K2Ta2SeS3 (P3m1)

K2Ta2SeS3 was derived from Li2Ta2SeS3 (P3m1) by replacing Li by K.

The geometry is from r2SCAN (our DFT code, 500 eV cutoff) under symmetry constraints. Single-point runs followed with the hybrid HSE06 (VASP) and the hybrid DD-RSH-CAM+SOC (our DFT code). Values from PBEsol (our DFT code) follow a separate relaxation.

Computing times, on virtual CPUs of a shared AMD EPYC server
Method | k-points | One run
r2SCAN (our DFT code) | 9×9×2 | 41 s on 1 CPU
PBEsol (our DFT code) | 9×9×2 | 22 s on 1 CPU
r2SCAN+rVV10+SOC (our DFT code) | 9×9×2 | 71 s on 1 CPU
SCAN+rVV10 (VASP) | 9×9×2 | not given
DD-RSH-CAM+SOC (our DFT code) | 5×5×1 | 3 min on 2 CPUs
HSE06 (VASP) | 7×7×2 | not given
One run is the wall time to compute the 8-atom cell from scratch, at fixed geometry with those k-points, plus any analysis of its bands, orbitals and charges, which differs between methods. One run of DD-RSH-CAM+SOC (our DFT code) leaves out the run for its permittivity. Semilocal runs correct the energies, forces and stresses of HSE06 (VASP) for a coarse k-mesh, and a single run's time leaves them out.

The formation energy's elemental references include the S8 molecule. DD-RSH-CAM is a range-separated dielectric-dependent hybrid on PBE, with full exact exchange at short range and a share 1/ε∞ at long range. Its range is here the published mean, and isn't fitted. By the cell's electronic permittivity in r2SCAN, 1/ε∞ is 10.0%. The HSE06 k-mesh is coarse, which can put its gap about 0.05 eV off.

The crystal is trigonal (P3m1). Its primitive cell in JSON:
{"lattice_angstrom": [[3.0055, 0.0, -1.7352], [-3.0055, 0.0, -1.7352], [0.0, 15.7601, 0.0]], "species": ["K", "K", "S", "S", "S", "Se", "Ta", "Ta"], "fractional": [[0.0, 0.0, 0.997], [0.0, 0.0, 0.4888], [0.3333, 0.6667, 0.6373], [0.6667, 0.3333, 0.1453], [0.6667, 0.3333, 0.3388], [0.3333, 0.6667, 0.8392], [0.0, 0.0, 0.2421], [0.0, 0.0, 0.7335]]}

Property | Method and value
Band gap (eV) | r2SCAN gives 0.92, HSE06 gives 1.23, PBEsol gives 0.75, DD-RSH-CAM+SOC gives 1.15
Formation energy (eV/atom) | r2SCAN gives −1.272, PBEsol gives −1.168
Volume per atom (Å³) | r2SCAN gives 20.55, PBEsol gives 19.97
Bulk modulus (GPa) | PBEsol gives 77
Harmonic-mean electron mass (m_e) | r2SCAN gives 0.765, PBEsol gives 0.728
Harmonic-mean hole mass (m_e) | r2SCAN gives 0.48, PBEsol gives 0.46
Shear modulus (GPa) | PBEsol gives 50

In r2SCAN the gap is indirect; the valence edge is mainly Ta d.

At 0 K, r2SCAN finds no imaginary vibration at the zone centre.